Relaxed structures: Au3Cu

Films of Au3Cu with (110) faces were cut to different thicknesses. Each has the bulk's composition, and bare surfaces. Indices refer to the conventional cell of the ordered crystal (P4/mmm). On the cubic axes of the simpler crystal in which Cu and Au aren't told apart, (110) is of the type {100}. The in-plane lattice was held at the bulk's, and all atoms relaxed.

Au3Cu (P4/mmm), relaxed in PBEsol (VASP):
{"group": "P4/mmm", "cell": {"a": 2.836, "c": 7.762}, "sites": [["Au", "1c", 0.5, 0.5, 0], ["Au", "2g", 0, 0, 0.2732], ["Cu", "1d", 0.5, 0.5, 0.5]]}

The (110) surface of Au3Cu (P4/mmm), 4.1 Å film, relaxed in PBEsol (VASP):
8
Lattice="7.7578 0 0 0 4.0115 0 0 0 15.0284" pbc="T T F"
Au 0 0 6.507
Au 2.064 2.006 6.499
Au 5.694 2.006 6.499
Cu 3.879 0 6.664
Cu 3.879 2.006 8.365
Au 2.064 0 8.529
Au 5.694 0 8.529
Au 0 2.006 8.522

The (110) surface of Au3Cu (P4/mmm), 6.1 Å film, relaxed in PBEsol (VASP):
12
Lattice="7.7578 0 0 0 4.0115 0 0 0 17.0569" pbc="T T F"
Au 0 0 6.518
Au 2.109 2.006 6.539
Au 5.648 2.006 6.539
Cu 3.879 0 6.654
Au 2.066 0 8.528
Au 5.692 0 8.528
Au 0 2.006 8.528
Cu 3.879 2.006 8.528
Cu 3.879 0 10.403
Au 0 0 10.539
Au 2.109 2.006 10.517
Au 5.648 2.006 10.517

The (110) surface of Au3Cu (P4/mmm), 8.1 Å film, relaxed in PBEsol (VASP):
16
Lattice="7.7578 0 0 0 4.0115 0 0 0 19.0853" pbc="T T F"
Au 0 0 6.527
Au 2.1 2.006 6.546
Au 5.658 2.006 6.546
Cu 3.879 0 6.644
Au 2.099 0 8.542
Au 5.659 0 8.542
Au 0 2.006 8.528
Cu 3.879 2.006 8.517
Au 2.099 2.006 10.544
Au 5.659 2.006 10.544
Au 0 0 10.557
Cu 3.879 0 10.568
Cu 3.879 2.006 12.441
Au 2.1 0 12.54
Au 5.658 0 12.54
Au 0 2.006 12.558
